Relaxed structures: Ge3Si

Hydrostatic pressure was applied to Ge3Si. The atoms and the lattice relaxed at each pressure.

Ge3Si (P-4m2), at 2 GPa, relaxed in r2SCAN (VASP):
{"group": "P-4m2", "cell": {"a": 3.935, "c": 5.555}, "sites": [["Ge", "1c", 0.5, 0.5, 0.5], ["Ge", "2g", 0, 0.5, 0.2441], ["Si", "1a", 0, 0, 0]]}

Ge3Si (P-4m2), at 2 GPa, relaxed in PBEsol (Quantum ESPRESSO):
{"group": "P-4m2", "cell": {"a": 3.932, "c": 5.546}, "sites": [["Ge", "1c", 0.5, 0.5, 0.5], ["Ge", "2g", 0, 0.5, 0.2441], ["Si", "1a", 0, 0, 0]]}

Ge3Si (P-4m2), at 4 GPa, relaxed in r2SCAN (VASP):
{"group": "P-4m2", "cell": {"a": 3.907, "c": 5.514}, "sites": [["Ge", "1c", 0.5, 0.5, 0.5], ["Ge", "2g", 0, 0.5, 0.2441], ["Si", "1a", 0, 0, 0]]}

Ge3Si (P-4m2), at 4 GPa, relaxed in PBEsol (Quantum ESPRESSO):
{"group": "P-4m2", "cell": {"a": 3.903, "c": 5.503}, "sites": [["Ge", "1c", 0.5, 0.5, 0.5], ["Ge", "2g", 0, 0.5, 0.244], ["Si", "1a", 0, 0, 0]]}

Ge3Si (P-4m2), at 8 GPa, relaxed in r2SCAN (VASP):
{"group": "P-4m2", "cell": {"a": 3.857, "c": 5.444}, "sites": [["Ge", "1c", 0.5, 0.5, 0.5], ["Ge", "2g", 0, 0.5, 0.2441], ["Si", "1a", 0, 0, 0]]}

Ge3Si (P-4m2), at 8 GPa, relaxed in PBEsol (Quantum ESPRESSO):
{"group": "P-4m2", "cell": {"a": 3.852, "c": 5.429}, "sites": [["Ge", "1c", 0.5, 0.5, 0.5], ["Ge", "2g", 0, 0.5, 0.244], ["Si", "1a", 0, 0, 0]]}
